Computed properties of CuAl4MnSe8 (R3m)

CuAl4MnSe8 was derived from CuIn4MnSe8 (R3m) by replacing In by Al.

How was it computed?
We optimised the atoms and lattice with plane-wave r2SCAN in our DFT code, keeping the symmetry. For comparison we relaxed it with PBEsol (our DFT code) and the machine-learned potential PET-OMat-S.

Computing times, on virtual CPUs of a shared Intel Xeon server
Method | k-points | One run
r2SCAN (our DFT code) | 5×5×5 | 3.6 min on 2 CPUs
r2SCAN (VASP) | 5×5×5 | not given
PBEsol (our DFT code) | 5×5×5 | 2.1 min on 2 CPUs
r2SCAN+rVV10 (our DFT code) | 5×5×5 | 2.5 min on 2 CPUs
HSE06 (our DFT code) | 5×5×5 | 1.7 min on 16 CPUs
PET-OMat-S | n/a | under 1 s on 1 CPU
PBEsol+DMFT (w2dynamics) | 6×6×6 | not given
One run is the wall time to compute the 14-atom cell from scratch, at fixed geometry with those k-points, plus any analysis of its bands, orbitals and charges, which differs between methods. DMFT's k-points and times are for primitive cells, which can have fewer atoms, and one run covers its bands and all the iterations of its loop.

r2SCAN tends to overstate a metal's moments. The formation energy's elemental references include antiferromagnetic fcc Mn. Bulk CuAl4MnSe8 was computed with parallel spins. At its relaxed geometry under PBEsol, the lower of two antiparallel starts ends about 30 meV per magnetic atom higher, and no other order was tried.

Where are the atoms?
The crystal is trigonal (R3m). Its primitive cell in extended XYZ format, in Å:
14
Lattice="3.7346 2.1562 6.0908 -3.7346 2.1562 6.0908 0 -4.3123 6.0908" pbc="T T T"
Mn 0 0 6.781
Cu 0 0 18.264
Se 0 0 2.412
Se 0 0 11.301
Se 1.754 -1.013 8.469
Se 0 2.025 8.469
Se -1.754 -1.013 8.469
Se -1.785 1.03 5.29
Se 0 -2.061 5.29
Se 1.785 1.03 5.29
Al 0 0 13.758
Al -1.962 1.133 9.952
Al 0 -2.265 9.952
Al 1.962 1.133 9.952

What is known of its stability?
At 0 K, PET-OMat-S finds no imaginary vibration at the zone centre.

What does the calculation predict?
Formation energy (eV/atom): r2SCAN gives −0.870, PBEsol gives −0.688, PET-OMat-S gives −0.691
Spin moment per atom (μB): r2SCAN gives 0.29, PBEsol gives 0.28
Volume per atom (Å³): r2SCAN gives 21.02, PBEsol gives 20.52, PET-OMat-S gives 21.38
Bulk modulus (GPa): PET-OMat-S gives 70

It has no band gap in r2SCAN. It has none in HSE06 either. Dynamical mean-field theory (PBEsol+DMFT in w2dynamics; U = 6 eV and J = 0.76 eV on Mn d; a static U of 3 eV on Se p) describes the paramagnet at 600 K. Such results depend on U and J, and some true Mott insulators stay metals. The paramagnet is a bad metal with frozen moments, and no quasiparticles at the Fermi level. It has unscreened d moments of up to 4.1 μB.